Computed properties of Na2Pt4SeS5 (Cm)

This crystal was built from RbPt2Se3 (R-3m) by replacing 83.3% of the Se by S in an ordered pattern, then replacing Rb by Na.

How was it computed?
VASP relaxed the cell in HSE06, with PBE PAW potentials (Na_pv, S, Se, Pt), a 450 eV cutoff, Gaussian smearing of 0.02 eV, 25% exact exchange screened at 0.2 1/Å, and energies, forces and stresses corrected to twice the k-points along each axis by r2SCAN's change. That geometry also served for G0W0@HSE06 (VASP).

Computing times, on virtual CPUs of a shared Intel Xeon server
Method | k-points | One run
HSE06 (VASP) | 2×2×2 | 5.2 min on 6 CPUs
r2SCAN (VASP) | 5×5×5 | 6.1 min on 2 CPUs
SCAN (VASP) | 5×5×5 | 8 min on 2 CPUs
r2SCANh (VASP) | 2×2×2 | 6.9 min on 4 CPUs
G0W0@HSE06 (VASP) | 2×2×2 | 27 min on 16 CPUs
evGW0@r2SCAN (VASP) | 2×2×2 | 15 min on 16 CPUs
One run is the wall time to compute the 12-atom cell from scratch, at fixed geometry with those k-points, plus any analysis of its bands, orbitals and charges, which differs between methods. Semilocal runs correct the energies, forces and stresses of HSE06 (VASP) and r2SCANh (VASP) for a coarse k-mesh, and a single run's time leaves them out.

The G0W0@HSE06 gap is rough, as its basis and k-mesh aren't fully converged. Spin-orbit coupling is left out of the properties listed below, though the crystal holds Pt. The formation energy's elemental references include the S8 molecule. The HSE06 k-mesh is coarse, which can put its gap about 0.05 eV off.

Where are the atoms?
data_Na2Pt4SeS5
_symmetry_space_group_name_H-M 'Cm'
_symmetry_Int_Tables_number 8
_cell_length_a 12.297
_cell_length_b 7.048
_cell_length_c 7.198
_cell_angle_alpha 90
_cell_angle_beta 125.5
_cell_angle_gamma 90
loop_
_atom_site_label
_atom_site_fract_x
_atom_site_fract_y
_atom_site_fract_z
S1 0.4802 0.2452 0.762
S2 0.0179 0.2531 0.2299
S3 0.2391 0 0.2671
Se1 0.7531 0 0.7289
Na1 0.8164 0 0.2255
Na2 0.1981 0 0.8103
Pt1 0.0006 0 0.9976
Pt2 0.2483 0.2447 0.4946
Pt3 0.4999 0 0.9974

What does the calculation predict?
Property | HSE06 | G0W0@HSE06
Band gap (eV) | 1.84 | 2.09
Formation energy (eV/atom) | −0.752 | n/a
Volume per atom (Å³) | 21.16 | n/a
Harmonic-mean electron mass (m_e) | 0.414 | n/a

In HSE06 the gap is indirect; the valence edge is mainly S p and Pt d. The self-consistent evGW0@r2SCAN in the program VASP gives a band gap of 1.84 eV. PBEsol in the program GPAW disagrees on the band gap, giving 0.82 eV. Local-orbital PBEsol in the program SIESTA disagrees on the band gap, giving 0.99 eV.

What is known of its stability?
At 0 K, the machine-learned potential PET-OMat-S finds no imaginary vibration at the zone centre.